Relaxed structures: CeSi

A uniaxial stress strained CeSi along [010]. Positive strain is tensile. The atoms and the rest of the lattice relaxed, so that the only stress is the imposed one.

CeSi (Pnma), spin-polarized, relaxed in PBE (VASP):
{"group": "Pnma", "cell": {"a": 8.18, "b": 3.889, "c": 5.852}, "sites": [["Ce", "4c", 0.1807, 0.25, 0.3849], ["Si", "4c", 0.0344, 0.25, 0.8785]]}

CeSi (Pnma), -1% uniaxial strain along [010], spin-polarized, relaxed in PBE (VASP):
{"group": "Pnma", "cell": {"a": 8.219, "b": 3.85, "c": 5.856}, "sites": [["Ce", "4c", 0.1809, 0.25, 0.3857], ["Si", "4c", 0.0345, 0.25, 0.8781]]}

CeSi (Pnma), -2% uniaxial strain along [010], spin-polarized, relaxed in PBE (VASP):
{"group": "Pnma", "cell": {"a": 8.259, "b": 3.811, "c": 5.857}, "sites": [["Ce", "4c", 0.1812, 0.25, 0.3865], ["Si", "4c", 0.0345, 0.25, 0.8776]]}

CeSi (Pnma), -3% uniaxial strain along [010], spin-polarized, relaxed in PBE (VASP):
{"group": "Pnma", "cell": {"a": 8.3, "b": 3.772, "c": 5.858}, "sites": [["Ce", "4c", 0.1816, 0.25, 0.3872], ["Si", "4c", 0.0345, 0.25, 0.877]]}

CeSi (Pnma), -3% uniaxial strain along [010], other dimensions held, spin-polarized, relaxed in PBE (VASP):
{"group": "Pnma", "cell": {"a": 8.18, "b": 3.772, "c": 5.852}, "sites": [["Ce", "4c", 0.1798, 0.25, 0.3877], ["Si", "4c", 0.0352, 0.25, 0.878]]}
